Crystal record: TeSe2O6 (P21/c)

The starting structure is a calculated one from the Open Quantum Materials Database.

How was it computed?
We optimised the atoms and lattice with plane-wave r2SCAN in VASP, keeping the symmetry. We then ran the hybrid HSE06 (VASP) on the result. For comparison we relaxed it with PBEsol (VASP).

Computing times, on virtual CPUs of a shared Intel Xeon server
Method | k-points | One run
r2SCAN (VASP) | 5×3×3 | not given
PBEsol (VASP) | 5×3×3 | not given
MS2 (GPAW) | 5×3×3 | 9 min on 8 CPUs
mBEEF (VASP) | 5×3×3 | not given
PBE0-1/3 (VASP) | 3×2×2 | not given
HSE06 (VASP) | 3×2×2 | not given
HSE06+BSE (VASP) | 6×3×4 | not given
One run is the wall time to compute the 18-atom cell from scratch, at fixed geometry with those k-points, plus any analysis of its bands, orbitals and charges, which differs between methods. The time of a method with +BSE in its name includes its semilocal bands and screening, but not the run whose gap it borrows.

A machine-learned potential finds that this structure, once disturbed, distorts and gains at least 14 meV per atom. Spin-orbit coupling is left out of the properties listed below, though the crystal holds Te. Optical values are for the mean permittivity over polarisations, from direct transitions, broadened by 0.1 eV or more, and lack excitons, local fields and phonons. They have a k-mesh of their own (8×4×4), which can leave them a few per cent off. For HSE06 they come from the transitions of r2SCAN, all moved by the difference between the direct gaps, which can jump by a few tenths of an eV where that gap changes its k-point or its bands. The onset of absorption is not the band gap. In tests on known crystals, it was typically 23% too low in PBEsol and 8% too low in r2SCAN, but 9% too high with the hybrid HSE06.

Where are the atoms?
data_TeSe2O6
_symmetry_space_group_name_H-M 'P21/c'
_symmetry_Int_Tables_number 14
_cell_length_a 4.924
_cell_length_b 8.906
_cell_length_c 7.116
_cell_angle_alpha 90
_cell_angle_beta 109.24
_cell_angle_gamma 90
loop_
_atom_site_label
_atom_site_fract_x
_atom_site_fract_y
_atom_site_fract_z
O1 0.0954 0.547 0.2292
O2 0.2488 0.827 0.1874
O3 0.3694 0.1472 0.0998
Se1 0.6419 0.145 0.3264
Te1 0 0 0

What does the calculation predict?
Band gap (eV): r2SCAN gives 2.12, HSE06 gives 2.79, PBEsol gives 1.76
Formation energy (eV/atom): r2SCAN gives −0.814, PBEsol gives −0.861
Volume per atom (Å³): r2SCAN gives 16.37, PBEsol gives 16.50
Onset of strong absorption (10 per μm), in eV: r2SCAN gives 2.76, HSE06 gives 3.36, PBEsol gives 2.42

In r2SCAN the gap is indirect; the valence edge is mainly O p and Te s. PBE0-1/3 typically makes a semiconductor's gap 1.1 eV too wide. The hybrid PBE0-1/3 in the program VASP disagrees on the band gap, giving 4.08 eV.

What is known of its stability?
At 0 K, the machine-learned potential MACE-MPA-0 finds it unstable, with imaginary vibration at the zone centre (down to 154i cm⁻¹).